Relaxed structures: CaLaSe2

Films of CaLaSe2 with (001) faces were cut to different thicknesses. Each has the bulk's composition, and bare surfaces. The in-plane lattice was held at the bulk's, and all atoms relaxed.

The (001) surface of CaLaSe2 (I41/amd), 8.9 Å film, relaxed in r2SCAN:
12
Lattice="6.0309 0 0 0 6.0309 0 0 0 19.0634" pbc="T T F"
Se 3.015 3.015 6.349
Se 0 0 6.514
Ca 0 3.015 6.647
La 3.015 0 6.683
Ca 0 0 9.532
Se 0 3.015 9.467
La 3.015 3.015 9.532
Se 3.015 0 9.596
Ca 3.015 0 12.416
La 0 3.015 12.381
Se 0 0 12.549
Se 3.015 3.015 12.714

The (001) surface of CaLaSe2 (I41/amd), 8.9 Å film, relaxed in PBEsol:
12
Lattice="5.9531 0 0 0 5.9531 0 0 0 19.0634" pbc="T T F"
Se 2.977 2.977 6.398
Se 0 0 6.542
La 2.977 0 6.714
Ca 0 2.977 6.683
Ca 0 0 9.532
Se 0 2.977 9.472
La 2.977 2.977 9.532
Se 2.977 0 9.591
La 0 2.977 12.349
Ca 2.977 0 12.38
Se 0 0 12.521
Se 2.977 2.977 12.665

The (001) surface of CaLaSe2 (I41/amd), 11.9 Å film, relaxed in r2SCAN:
16
Lattice="6.0309 0 0 0 6.0309 0 0 0 22.0317" pbc="T T F"
Se 3.015 3.015 6.354
Se 0 0 6.482
Ca 0 3.015 6.643
La 3.015 0 6.669
Ca 0 0 9.503
Se 0 3.015 9.466
La 3.015 3.015 9.496
Se 3.015 0 9.603
Se 0 0 12.428
Ca 3.015 0 12.529
La 0 3.015 12.535
Se 3.015 3.015 12.566
La 0 0 15.363
Ca 3.015 3.015 15.389
Se 3.015 0 15.549
Se 0 3.015 15.678

The (001) surface of CaLaSe2 (I41/amd), 11.9 Å film, relaxed in PBEsol:
16
Lattice="5.9531 0 0 0 5.9531 0 0 0 22.0317" pbc="T T F"
Se 2.977 2.977 6.422
Se 0 0 6.528
La 2.977 0 6.726
Ca 0 2.977 6.699
Ca 0 0 9.517
Se 0 2.977 9.492
La 2.977 2.977 9.525
Se 2.977 0 9.622
Se 0 0 12.41
Ca 2.977 0 12.515
La 0 2.977 12.507
Se 2.977 2.977 12.54
La 0 0 15.305
Ca 2.977 2.977 15.332
Se 2.977 0 15.503
Se 0 2.977 15.61

The (001) surface of CaLaSe2 (I41/amd), 14.8 Å film, relaxed in r2SCAN:
20
Lattice="6.0309 0 0 0 6.0309 0 0 0 25" pbc="T T F"
Se 3.015 3.015 6.324
Se 0 0 6.47
La 3.015 0 6.643
Ca 0 3.015 6.618
Se 0 3.015 9.45
Ca 0 0 9.486
La 3.015 3.015 9.464
Se 3.015 0 9.576
Se 0 0 12.425
Ca 3.015 0 12.5
La 0 3.015 12.5
Se 3.015 3.015 12.576
Se 3.015 0 15.424
La 0 0 15.537
Ca 3.015 3.015 15.514
Se 0 3.015 15.55
La 3.015 0 18.357
Ca 0 3.015 18.382
Se 3.015 3.015 18.53
Se 0 0 18.676

The (001) surface of CaLaSe2 (I41/amd), 14.8 Å film, relaxed in PBEsol:
20
Lattice="5.9531 0 0 0 5.9531 0 0 0 25" pbc="T T F"
Se 2.977 2.977 6.414
Se 0 0 6.535
La 2.977 0 6.715
Ca 0 2.977 6.695
Ca 0 0 9.522
Se 0 2.977 9.496
La 2.977 2.977 9.513
Se 2.977 0 9.611
Se 0 0 12.429
Ca 2.977 0 12.5
La 0 2.977 12.5
Se 2.977 2.977 12.571
Se 2.977 0 15.389
La 0 0 15.487
Se 0 2.977 15.504
Ca 2.977 2.977 15.478
La 2.977 0 18.285
Ca 0 2.977 18.305
Se 2.977 2.977 18.465
Se 0 0 18.586

The (001) surface of CaLaSe2 (I41/amd), 17.8 Å film, relaxed in r2SCAN:
24
Lattice="6.0309 0 0 0 6.0309 0 0 0 27.9683" pbc="T T F"
Se 3.015 3.015 6.302
Se 0 0 6.446
La 3.015 0 6.626
Ca 0 3.015 6.595
Se 0 3.015 9.426
La 3.015 3.015 9.444
Ca 0 0 9.459
Se 3.015 0 9.561
Se 0 0 12.415
Ca 3.015 0 12.486
La 0 3.015 12.465
Se 3.015 3.015 12.548
Se 3.015 0 15.42
La 0 0 15.503
Ca 3.015 3.015 15.483
Se 0 3.015 15.553
Se 3.015 3.015 18.407
Se 0 0 18.542
La 3.015 0 18.525
Ca 0 3.015 18.509
La 3.015 3.015 21.342
Ca 0 0 21.373
Se 0 3.015 21.523
Se 3.015 0 21.666

The (001) surface of CaLaSe2 (I41/amd), 17.8 Å film, relaxed in PBEsol:
24
Lattice="5.9531 0 0 0 5.9531 0 0 0 27.9683" pbc="T T F"
Se 2.977 2.977 6.409
Se 0 0 6.53
La 2.977 0 6.718
Ca 0 2.977 6.692
Ca 0 0 9.515
Se 0 2.977 9.493
La 2.977 2.977 9.509
Se 2.977 0 9.616
Se 0 0 12.438
Ca 2.977 0 12.506
La 0 2.977 12.489
Se 2.977 2.977 12.562
Se 2.977 0 15.407
La 0 0 15.48
Se 0 2.977 15.53
Ca 2.977 2.977 15.462
Se 2.977 2.977 18.352
Se 0 0 18.475
La 2.977 0 18.46
Ca 0 2.977 18.453
Ca 0 0 21.276
La 2.977 2.977 21.25
Se 0 2.977 21.438
Se 2.977 0 21.559
